Crystal record: TlInAl2Br8 (P-1)

This crystal was derived from TlAlBr4 (C2/m; itself made from CdCl2 by substitution) by replacing 50% of the Tl by In in an ordered pattern.

Structure relaxed by rev-vdW-DF2 in the program VASP. Also run on that structure: the hybrid B3LYP (VASP) and r2SCAN+rVV10 (VASP).

Computing times, on virtual CPUs of a shared server
Method | k-points | One run
rev-vdW-DF2 (VASP) | 4×4×3 | 3 min on 8 CPUs
r2SCAN+rVV10 (VASP) | 4×4×3 | 6.3 min on 8 CPUs
B3LYP (VASP) | 3×2×2 | 3.3 min on 16 CPUs
One run is the wall time to compute the 12-atom cell from scratch, at fixed geometry with those k-points, plus any analysis of its bands, orbitals and charges, which differs between methods.

Spin-orbit coupling is left out of the properties listed below, though the crystal holds Tl. The formation energy's elemental references include the Br2 molecule.

The crystal is triclinic (P-1). Its primitive cell in POSCAR format:
TlInAl2Br8
1.0
6.082 -1.8965 -0.7723
0.0006 7.5882 0
-1.9859 -0.0001 7.9635
Al Br In Tl
2 8 1 1
Direct
0.9998 0.9999 0
0.0002 0.5001 0
0.7196 0.429 0.698
0.7191 0.9307 0.6979
0.2374 0.3092 0.9273
0.2381 0.8096 0.9288
0.7626 0.1908 0.0727
0.7619 0.6904 0.0712
0.2804 0.071 0.302
0.2809 0.5693 0.3021
0 0.25 0.5
0 0.75 0.5

Al has 6 Br at 2.45 to 2.59 Å; Tl has 6 Br at 3.29 to 3.36 Å; In has 6 Br at 3.27 to 3.35 Å.

Property | Method and value
Band gap (eV) | rev-vdW-DF2 gives 2.24, B3LYP gives 3.50, r2SCAN+rVV10 gives 2.50
Formation energy (eV/atom) | rev-vdW-DF2 gives −1.179
Volume per atom (Å³) | rev-vdW-DF2 gives 29.66

In rev-vdW-DF2 the gap is direct in this ordered cell; the valence edge is mainly Br p and In s; the conduction edge is mainly In p and Tl p.